Relaxed structures: AuBr

Biaxial strain was applied to a sheet of AuBr in its plane. Positive strain is tensile. Only the atoms relaxed in the strained cells.

A sheet of AuBr, relaxed in PBE (Quantum ESPRESSO) (doubtful):
4
Lattice="4.3209 0.1014 0 0.1014 4.3209 0 0 0 16.9833" pbc="T T F"
Br 0.051 2.16 6.501
Au 1.106 1.106 8.492
Au 3.317 3.317 8.492
Br 2.16 0.051 10.483

A sheet of AuBr, relaxed in r2SCAN (VASP):
4
Lattice="4.2145 0.0549 0 0.0549 4.2145 0 0 0 16.9833" pbc="T T F"
Br 0.027 2.107 6.498
Au 1.067 1.067 8.492
Au 3.202 3.202 8.492
Br 2.107 0.027 10.485

A sheet of AuBr, -1% biaxial strain in its plane, relaxed in PBE (Quantum ESPRESSO) (doubtful):
4
Lattice="4.2762 0.0996 0 0.0996 4.2762 0 0 0 16.9833" pbc="T T F"
Br 0.05 2.138 6.483
Au 1.094 1.094 8.492
Au 3.282 3.282 8.492
Br 2.138 0.05 10.5

A sheet of AuBr, -1% biaxial strain in its plane, relaxed in r2SCAN (VASP):
4
Lattice="4.1727 0.055 0 0.055 4.1727 0 0 0 16.9833" pbc="T T F"
Br 0.028 2.086 6.481
Au 1.057 1.057 8.492
Au 3.171 3.171 8.492
Br 2.086 0.028 10.503

A sheet of AuBr, +1% biaxial strain in its plane, relaxed in PBE (Quantum ESPRESSO) (doubtful):
4
Lattice="4.3626 0.1016 0 0.1016 4.3626 0 0 0 16.9833" pbc="T T F"
Br 0.051 2.181 6.518
Au 1.116 1.116 8.492
Au 3.348 3.348 8.492
Br 2.181 0.051 10.466

A sheet of AuBr, +1% biaxial strain in its plane, relaxed in r2SCAN (VASP):
4
Lattice="4.257 0.0561 0 0.0561 4.257 0 0 0 16.9833" pbc="T T F"
Br 0.028 2.128 6.515
Au 1.078 1.078 8.492
Au 3.235 3.235 8.492
Br 2.128 0.028 10.468

A sheet of AuBr, +2% biaxial strain in its plane, relaxed in PBE (Quantum ESPRESSO) (doubtful):
4
Lattice="4.4058 0.1026 0 0.1026 4.4058 0 0 0 16.9833" pbc="T T F"
Br 0.051 2.203 6.535
Au 1.127 1.127 8.492
Au 3.381 3.381 8.492
Br 2.203 0.051 10.449

A sheet of AuBr, +2% biaxial strain in its plane, relaxed in PBEsol (VASP):
4
Lattice="4.1984 0.0463 0 0.0463 4.1984 0 0 0 16.9833" pbc="T T F"
Br 0.023 2.099 6.521
Au 1.061 1.061 8.492
Au 3.184 3.184 8.492
Br 2.099 0.023 10.462

A sheet of AuBr, +2% biaxial strain in its plane, relaxed in r2SCAN (VASP):
4
Lattice="4.2991 0.0567 0 0.0567 4.2991 0 0 0 16.9833" pbc="T T F"
Br 0.028 2.15 6.532
Au 1.089 1.089 8.492
Au 3.267 3.267 8.492
Br 2.15 0.028 10.451
